Relaxed structures: LiAl

One point defect at a time was put into LiAl: Al vacancy; Li interstitial. The perfect cell has 32 atoms. Its lattice was held, and the atoms relaxed.

A neutral Al vacancy in LiAl (Fd-3m), 32-atom cell, relaxed in PBEsol (GPAW):
{"group": "F-43m", "cell": {"a": 12.68}, "sites": [["Al", "4b", 0, 0, 0.5], ["Al", "16e", 0.1246, 0.1246, 0.1246], ["Al", "16e", 0.1255, 0.1255, 0.6255], ["Al", "24g", 0.001, 0.25, 0.75], ["Li", "4c", 0.25, 0.25, 0.25], ["Li", "4d", 0.25, 0.25, 0.75], ["Li", "16e", 0.1066, 0.1066, 0.8934], ["Li", "16e", 0.1277, 0.1277, 0.3723], ["Li", "24f", 0, 0, 0.2563]]}

A neutral Li interstitial in LiAl (Fd-3m), 32-atom cell, relaxed in PBEsol (GPAW):
{"group": "C2", "cell": {"a": 15.53, "b": 8.966, "c": 8.966, "beta": 125.26}, "sites": [["Al", "4c", 0.0557, 0.5618, 0.6895], ["Al", "4c", 0.056, 0.0713, 0.6893], ["Al", "4c", 0.0673, 0.0692, 0.1856], ["Al", "4c", 0.0676, 0.5631, 0.1856], ["Al", "4c", 0.178, 0.8163, 0.822], ["Al", "4c", 0.1856, 0.8163, 0.3206], ["Al", "4c", 0.1895, 0.3165, 0.8011], ["Al", "4c", 0.2039, 0.316, 0.296], ["Li", "2b", 0, 0.3169, 0.5], ["Li", "4c", 0.0585, 0.816, 0.9415], ["Li", "4c", 0.0608, 0.8166, 0.4404], ["Li", "4c", 0.0645, 0.3164, 0.9314], ["Li", "4c", 0.0966, 0.3159, 0.4037], ["Li", "4c", 0.1833, 0.5643, 0.5646], ["Li", "4c", 0.1838, 0.0681, 0.5646], ["Li", "4c", 0.1896, 0.0669, 0.0607], ["Li", "4c", 0.19, 0.5656, 0.0609]]}
